Trigonal Gd2Fe15Cu2 from first principles

The starting structure is that of Y2Fe17 (R-3m), with Y replaced by Gd, and the Fe on one of its sites replaced by Cu.

Method
VASP relaxed the atoms and the lattice in PBE+U, with PBE PAW potentials (Fe_pv, Cu, Gd), a 520 eV cutoff, Gaussian smearing of 0.1 eV, U = 6 eV on Gd f and 4×4×4 k-points along the computed cell's own vectors. The spins are collinear and spin–orbit coupling is left out, so no moment has an orbital part. An atom's moment is the part within a sphere round it, so the atoms' moments needn't add up to the cell's. In a test, such moments on V to Ni lay typically 0.2 to 0.4 μB from measured ordered moments. In a test, a search of spin orders like the one below ended with antiparallel spins for three in four known antiferromagnets, and with parallel ones for seven in eight ferromagnets.

Computing times, on virtual CPUs of a shared Intel Xeon server
Method | k-points | Work | Runs | Total CPU time
PBE+U (VASP) | 4×4×4 | 1 cell of 19 atoms, relaxed | 8 | 8.8 h
A total includes any relaxation, mostly from another method's geometry, and further runs for band edges, spin states, other properties or references, whose cells and meshes can differ.

The PBE+U formation energy is against the pure elements, each relaxed by the same method, and has no fitted corrections. In a test on known compounds, such values lay typically 0.05 eV per atom from measured enthalpies, and over 0.18 in one case of ten.

Structure
The crystal is trigonal, R-3m (No. 166, hexagonal axes), with a = 8.477 Å, c = 12.207 Å. These and the sites are of the conventional cell, and the computed one has 19 atoms.

Element | Site | Position | Spin moment in PBE+U (μB)
Fe | 9d | 0, 1/2, 1/2 | 1.78
Fe | 18f | 0, 0.3027, 0 | 2.22
Fe | 18h | 0.5010, 0.0021, 0.1602 | 2.10
Cu | 6c | 0, 0, 0.0982 | 0.06
Gd | 6c | 0, 0, 0.3438 | −7.06

Results
Net spin moment of the 19-atom cell: PBE+U gives 15.64 μB
Formation energy: PBE+U gives 0.038 eV/atom
Volume: PBE+U gives 13.33 Å³ per atom

In PBE+U the state given has antiparallel spins that don't cancel, and no gap or one of under 0.1 eV. Its spins started with sizes of 3 μB on Fe and 7 μB on Gd. The crystal was first relaxed from a start with the spin of Gd opposed to those of the 3d metals, and one other pattern of signs was then tried at that geometry. The first state is the one given. The other had parallel spins, with a net moment of 43.36 μB for this cell, and lay 32 meV per atom of Fe or Gd above it. An order that wasn't tried may lie lower. The relaxation kept the symmetry of the atoms and their starting spins. Any distortions of under 0.02 Å were then averaged out.

As the formation energy is positive, the crystal is unstable against its elements in this method.